Relaxed structures: SiS2

Superlattices of SiS2 and GeS2 were built with (0001) interfaces. Each has n planes of Si and then n of Ge, and n was varied. Each stands free: its atoms and lattice relaxed, so the two kinds of layer share one in-plane lattice. The two pure crystals are given unstrained, in the same structure.

SiGeS4 (P-3m1), 1 + 1 superlattice, relaxed in rVV10 (our DFT code):
{"group": "P-3m1", "cell": {"a": 3.404, "c": 11.684}, "sites": [["Ge", "1a", 0, 0, 0], ["S", "2d", "1/3", "2/3", 0.1222], ["S", "2d", "1/3", "2/3", 0.6125], ["Si", "1b", 0, 0, 0.5]]}

SiGeS4 (P-3m1), 1 + 1 superlattice, relaxed in r2SCAN+D3(BJ) (our DFT code):
{"group": "P-3m1", "cell": {"a": 3.34, "c": 11.747}, "sites": [["Ge", "1a", 0, 0, 0], ["S", "2d", "1/3", "2/3", 0.1187], ["S", "2d", "1/3", "2/3", 0.6104], ["Si", "1b", 0, 0, 0.5]]}

SiGeS4 (P-3m1), 1 + 1 superlattice, relaxed in LDA (GPAW):
{"group": "P-3m1", "cell": {"a": 3.313, "c": 11.367}, "sites": [["Ge", "1a", 0, 0, 0], ["S", "2d", "1/3", "2/3", 0.1233], ["S", "2d", "1/3", "2/3", 0.6146], ["Si", "1b", 0, 0, 0.5]]}

SiGeS4 (P-3m1), 2 + 2 superlattice, relaxed in HSE06+D3 (VASP):
{"group": "P-3m1", "cell": {"a": 3.323, "c": 24.006}, "sites": [["Ge", "2c", 0, 0, 0.1266], ["S", "2d", "1/3", "2/3", 0.1843], ["S", "2d", "1/3", "2/3", 0.4302], ["S", "2d", "1/3", "2/3", 0.677], ["S", "2d", "1/3", "2/3", 0.9311], ["Si", "2c", 0, 0, 0.3766]]}

SiGeS4 (P-3m1), 2 + 2 superlattice, relaxed in rVV10 (our DFT code):
{"group": "P-3m1", "cell": {"a": 3.404, "c": 23.366}, "sites": [["Ge", "2c", 0, 0, 0.1266], ["S", "2d", "1/3", "2/3", 0.1877], ["S", "2d", "1/3", "2/3", 0.4329], ["S", "2d", "1/3", "2/3", 0.6796], ["S", "2d", "1/3", "2/3", 0.9345], ["Si", "2c", 0, 0, 0.3766]]}

SiGeS4 (P-3m1), 2 + 2 superlattice, relaxed in r2SCAN+D3(BJ) (our DFT code):
{"group": "P-3m1", "cell": {"a": 3.34, "c": 23.493}, "sites": [["Ge", "2c", 0, 0, 0.1265], ["S", "2d", "1/3", "2/3", 0.1859], ["S", "2d", "1/3", "2/3", 0.4317], ["S", "2d", "1/3", "2/3", 0.6786], ["S", "2d", "1/3", "2/3", 0.9328], ["Si", "2c", 0, 0, 0.3765]]}

SiGeS4 (P-3m1), 2 + 2 superlattice, relaxed in LDA (GPAW):
{"group": "P-3m1", "cell": {"a": 3.313, "c": 22.732}, "sites": [["Ge", "2c", 0, 0, 0.1261], ["S", "2d", "1/3", "2/3", 0.1878], ["S", "2d", "1/3", "2/3", 0.4335], ["S", "2d", "1/3", "2/3", 0.6811], ["S", "2d", "1/3", "2/3", 0.9356], ["Si", "2c", 0, 0, 0.3762]]}

GeS2 (P-3m1), relaxed in HSE06+D3 (VASP):
{"group": "P-3m1", "cell": {"a": 3.394, "c": 6.025}, "sites": [["Ge", "1a", 0, 0, 0], ["S", "2d", "1/3", "2/3", 0.2269]]}

GeS2 (P-3m1), relaxed in rVV10 (our DFT code):
{"group": "P-3m1", "cell": {"a": 3.487, "c": 5.81}, "sites": [["Ge", "1a", 0, 0, 0], ["S", "2d", "1/3", "2/3", 0.2426]]}

GeS2 (P-3m1), relaxed in LDA (GPAW):
{"group": "P-3m1", "cell": {"a": 3.378, "c": 5.639}, "sites": [["Ge", "1a", 0, 0, 0], ["S", "2d", "1/3", "2/3", 0.2457]]}
